Tetragonal ZnAs2S4 from first principles

ZnAs2S4 was modelled from ZnGa2S4 (I-42m) by replacing Ga by As.

Method
Structure relaxed by PBEsol in a DFT program. Relaxed separately: the machine-learned potential PET-OMat-S.

Computing times, on virtual CPUs of a shared Intel Xeon (Granite Rapids) server
Method | k-points | One run
PBEsol | 10×10×10 | 2.2 min on 1 CPU
r2SCAN | 10×10×10 | 2.7 min on 1 CPU
HSE03 | 6×6×6 | 4.8 min on 2 CPUs
PET-OMat-S | n/a | under 1 s on 1 CPU
One run is the wall time to compute the 7-atom cell from scratch, at fixed geometry with those k-points, plus any analysis of its bands, orbitals and charges, which differs between methods.

The cell's proportions changed by 48% as it relaxed. A machine-learned potential finds that this structure, once disturbed, distorts and gains at least 144 meV per atom. The density of states is a broadened average over interpolated bands, and can be 20% or more from the value at the Fermi level itself. The formation energy's elemental references include the S8 molecule.

Structure
data_ZnAs2S4
_symmetry_space_group_name_H-M 'I-42m'
_symmetry_Int_Tables_number 121
_cell_length_a 6.034
_cell_length_b 6.034
_cell_length_c 8.436
_cell_angle_alpha 90
_cell_angle_beta 90
_cell_angle_gamma 90
loop_
_atom_site_label
_atom_site_fract_x
_atom_site_fract_y
_atom_site_fract_z
S1 0.2442 0.2442 0.3757
Zn1 0 0 0.5
As1 0 0.5 0.25

Properties
Property | Method and value
Formation energy (eV/atom) | PBEsol gives −0.128, PET-OMat-S gives −0.121
Volume per atom (Å³) | PBEsol gives 21.94, PET-OMat-S gives 23.79
Density of states at E_F (states/eV per atom) | PBEsol gives 0.27

It has no band gap in PBEsol, and the states at the Fermi level are mainly S p and As p.

Stability
At 0 K, PET-OMat-S finds a vibration that is very soft or unstable.